Computed properties of AgSc2AlO5 (P3m1)

AgSc2AlO5 was built from CuGa2AlO5 (P3m1; itself made from Ge2Sb2Te5 by substitution) by replacing Ga by Sc, then replacing Cu by Ag.

How was it computed?
We optimised the atoms and lattice with plane-wave r2SCAN+rVV10 in VASP, keeping the symmetry. We then ran the hybrid HSE06 (VASP) on the result. For comparison we relaxed it with rev-vdW-DF2 (VASP).

Computing times, on virtual CPUs of a shared Intel Xeon server
Method | k-points | One run
r2SCAN+rVV10 (VASP) | 10×10×2 | 4.8 min on 2 CPUs
rev-vdW-DF2 (VASP) | 10×10×2 | 1.9 min on 1 CPU
r2SCAN (VASP) | 10×10×2 | 6.7 min on 1 CPU
B3LYP (VASP) | 5×5×1 | 7.6 min on 2 CPUs
HSE06 (VASP) | 5×5×1 | 7.1 min on 2 CPUs
RPA@r2SCAN (VASP) | n/a | 66 min on 16 CPUs
One run is the wall time to compute the 9-atom cell from scratch, at fixed geometry with those k-points, plus any analysis of its bands, orbitals and charges, which differs between methods. The RPA's time for a cell covers about twenty starts of its program, on the primitive cell and several k-meshes, which count as one run.

A machine-learned potential finds that this structure, once disturbed, distorts and gains at least 18 meV per atom. Optical values are for the mean permittivity over polarisations, from direct transitions, broadened by 0.1 eV or more, and lack excitons, local fields and phonons. They have a k-mesh of their own, which can leave them a few per cent off. For HSE06 they come from the transitions of r2SCAN+rVV10, all moved by the difference between the direct gaps, which can jump by a few tenths of an eV where that gap changes its k-point or its bands. The onset of absorption is not the band gap. In tests on known crystals, it was typically 23% too low in PBEsol and 8% too low in r2SCAN, but 9% too high with the hybrid HSE06. They have a k-mesh of their own (18×18×4), which can leave them a few per cent off. In tests on transparent crystals, the index at 589 nm was typically 11% too high in PBEsol and 6% too high in r2SCAN, and 3 or 4% off with the hybrid HSE06.

Where are the atoms?
Trigonal, P3m1 (No. 156), with a = 3.108 Å, c = 12.753 Å
O 1a (0, 0, 0.0674), 1c (2/3, 1/3, 0.7563), 1b (1/3, 2/3, 0.2146), 1b (1/3, 2/3, 0.5848), 1c (2/3, 1/3, 0.3908)
Al 1c (2/3, 1/3, 0.1187)
Ag 1b (1/3, 2/3, 0.8772)
Sc 1a (0, 0, 0.6553), 1a (0, 0, 0.3349)

What does the calculation predict?
Property | r2SCAN+rVV10 | HSE06 | rev-vdW-DF2
Band gap (eV) | 0.66 | 1.47 | 0.33
Formation energy (eV/atom) | −2.841 | n/a | −2.738
Volume per atom (Å³) | 11.85 | n/a | 12.12
Onset of strong absorption (10 per μm), in eV | n/a | 2.68 | n/a
Reflectance at 589 nm (%) | 15.7 | 15.2 | 15.5
Refractive index at 589 nm | 2.19 | 2.28 | 2.22

In r2SCAN+rVV10 the gap is direct; the valence edge is mainly O p. The hybrid B3LYP in the program VASP disagrees on the band gap, giving 1.92 eV.

What is known of its stability?
At 0 K, rev-vdW-DF2 finds a vibration that is very soft or unstable. The RPA's numerical error is about 5 meV per atom in a crystal with a clear gap and 15 in one without, or at times three times that, so it doesn't resolve smaller differences. In RPA@r2SCAN (VASP), at the r2SCAN+rVV10 geometry, this crystal's formation energy from the elements is −2.783 eV/atom.